Computed properties of Sn2Mo2S3Se5 (P3m1)

The starting structure is that of SnSe2 (P-3m1), with 1/2 of the Sn replaced by Mo and 3/8 of the Se replaced by S in one ordered arrangement.

We optimised the atoms and lattice with plane-wave r2SCAN+rVV10 in VASP, keeping the symmetry. For comparison we relaxed it with rev-vdW-DF2 (VASP).

Computing times, on virtual CPUs of a shared Intel Xeon server
Method | k-points | One run
r2SCAN+rVV10 (VASP) | 11×11×2 | 5 min on 16 CPUs
rev-vdW-DF2 (VASP) | 11×11×2 | 4.9 min on 12 CPUs
mTASK (VASP) | 11×11×2 | 11 min on 8 CPUs
HSE06 (VASP) | 10×10×2 | 33 min on 16 CPUs
One run is the wall time to compute the 12-atom cell from scratch, at fixed geometry with those k-points, plus any analysis of its bands, orbitals and charges, which differs between methods. HSE06 (VASP) takes its exact exchange from every second k-point along each axis.

A machine-learned potential finds that this structure, once disturbed, distorts and gains at least 77 meV per atom. The formation energy's elemental references include the S8 molecule.

Trigonal, P3m1 (No. 156), with a = 3.572 Å, c = 24.204 Å
S 1b (1/3, 2/3, 0.0626), 1b (1/3, 2/3, 0.3144), 1b (1/3, 2/3, 0.5577)
Se 1c (2/3, 1/3, 0.1838), 1c (2/3, 1/3, 0.4368), 1c (2/3, 1/3, 0.6786), 1c (2/3, 1/3, 0.9417), 1b (1/3, 2/3, 0.8158)
Mo 1a (0, 0, 0.0071), 1a (0, 0, 0.5022)
Sn 1a (0, 0, 0.2521), 1a (0, 0, 0.7471)

Mo has 3 S at 2.46 and 3 Se at 2.60 Å.

Formation energy (eV/atom): r2SCAN+rVV10 gives −0.435, rev-vdW-DF2 gives −0.372
Volume per atom (Å³): r2SCAN+rVV10 gives 22.29, rev-vdW-DF2 gives 22.03

It has no band gap in r2SCAN+rVV10. It has none in HSE06 either.